Relaxed structures: Pd3Sn

In Pd3Sn, a fraction x of the Sn atoms was replaced by Pb. Every composition used one cell of 12 atoms with 3 of these sites, and the atoms and the lattice relaxed.

Pd3Sn (R-3m), relaxed in r2SCAN (VASP):
{"group": "R-3m", "cell": {"a": 5.665, "c": 6.947}, "sites": [["Pd", "9e", 0, 0.5, 0], ["Sn", "3a", 0, 0, 0]]}

Pd3Sn (R-3m), relaxed in PBEsol (Quantum ESPRESSO):
{"group": "R-3m", "cell": {"a": 5.622, "c": 6.889}, "sites": [["Pd", "9e", 0, 0.5, 0], ["Sn", "3a", 0, 0, 0]]}

Pd3Sn (R-3m), relaxed in LDA (VASP):
{"group": "R-3m", "cell": {"a": 5.577, "c": 6.834}, "sites": [["Pd", "9e", 0, 0.5, 0], ["Sn", "3a", 0, 0, 0]]}

Pd3Sn (R-3m), relaxed in SCAN+rVV10 (VASP):
{"group": "R-3m", "cell": {"a": 5.631, "c": 6.902}, "sites": [["Pd", "9e", 0, 0.5, 0], ["Sn", "3a", 0, 0, 0]]}

Pd3Sn (R-3m), relaxed in AM05 (SIESTA):
{"group": "R-3m", "cell": {"a": 5.617, "c": 6.882}, "sites": [["Pd", "9e", 0, 0.5, 0], ["Sn", "3a", 0, 0, 0]]}

Pd9Sn2Pb (P-3m1), relaxed in PBEsol (Quantum ESPRESSO):
{"group": "P-3m1", "cell": {"a": 5.653, "c": 6.921}, "sites": [["Pb", "1a", 0, 0, 0], ["Pd", "3e", 0, 0.5, 0], ["Pd", "6i", 0.1681, 0.3362, 0.3368], ["Sn", "2d", "1/3", "2/3", 0.669]]}

Pd9Sn2Pb (P-3m1), relaxed in LDA (VASP):
{"group": "P-3m1", "cell": {"a": 5.608, "c": 6.865}, "sites": [["Pb", "1a", 0, 0, 0], ["Pd", "3e", 0, 0.5, 0], ["Pd", "6i", 0.1681, 0.3362, 0.3368], ["Sn", "2d", "1/3", "2/3", 0.669]]}

Pd9Sn2Pb (P-3m1), relaxed in SCAN+rVV10 (VASP):
{"group": "P-3m1", "cell": {"a": 5.663, "c": 6.931}, "sites": [["Pb", "1a", 0, 0, 0], ["Pd", "3e", 0, 0.5, 0], ["Pd", "6i", 0.168, 0.3361, 0.3367], ["Sn", "2d", "1/3", "2/3", 0.6683]]}

Pd9Sn2Pb (P-3m1), relaxed in AM05 (SIESTA):
{"group": "P-3m1", "cell": {"a": 5.652, "c": 6.917}, "sites": [["Pb", "1a", 0, 0, 0], ["Pd", "3e", 0, 0.5, 0], ["Pd", "6i", 0.1683, 0.3366, 0.3372], ["Sn", "2d", "1/3", "2/3", 0.6693]]}

Pd9SnPb2 (P-3m1), relaxed in PBEsol (Quantum ESPRESSO):
{"group": "P-3m1", "cell": {"a": 5.682, "c": 6.957}, "sites": [["Pb", "2d", "1/3", "2/3", 0.1637], ["Pd", "3f", 0, 0.5, 0.5], ["Pd", "6i", 0.1651, 0.3303, 0.8293], ["Sn", "1b", 0, 0, 0.5]]}

Pd9SnPb2 (P-3m1), relaxed in SCAN+rVV10 (VASP):
{"group": "P-3m1", "cell": {"a": 5.692, "c": 6.972}, "sites": [["Pb", "2d", "1/3", "2/3", 0.1643], ["Pd", "3f", 0, 0.5, 0.5], ["Pd", "6i", 0.1652, 0.3304, 0.8295], ["Sn", "1b", 0, 0, 0.5]]}

Pd9SnPb2 (P-3m1), relaxed in AM05 (SIESTA):
{"group": "P-3m1", "cell": {"a": 5.685, "c": 6.955}, "sites": [["Pb", "2d", "1/3", "2/3", 0.1631], ["Pd", "3f", 0, 0.5, 0.5], ["Pd", "6i", 0.1649, 0.3298, 0.8287], ["Sn", "1b", 0, 0, 0.5]]}

Pd3Pb (R-3m), relaxed in r2SCAN (VASP):
{"group": "R-3m", "cell": {"a": 5.766, "c": 7.065}, "sites": [["Pb", "3a", 0, 0, 0], ["Pd", "9e", 0, 0.5, 0]]}

Pd3Pb (started in R-3m), relaxed in PBEsol (Quantum ESPRESSO):
{"group": "Pm-3m", "cell": {"a": 4.038}, "sites": [["Pb", "1a", 0, 0, 0], ["Pd", "3c", 0, 0.5, 0.5]]}

Pd3Pb (started in R-3m), relaxed in LDA (VASP):
{"group": "Pm-3m", "cell": {"a": 4.005}, "sites": [["Pb", "1a", 0, 0, 0], ["Pd", "3c", 0, 0.5, 0.5]]}

Pd3Pb (R-3m), relaxed in SCAN+rVV10 (VASP):
{"group": "R-3m", "cell": {"a": 5.722, "c": 7.001}, "sites": [["Pb", "3a", 0, 0, 0], ["Pd", "9e", 0, 0.5, 0]]}

Pd3Pb (started in R-3m), relaxed in AM05 (SIESTA):
{"group": "Pm-3m", "cell": {"a": 4.042}, "sites": [["Pb", "1a", 0, 0, 0], ["Pd", "3c", 0, 0.5, 0.5]]}
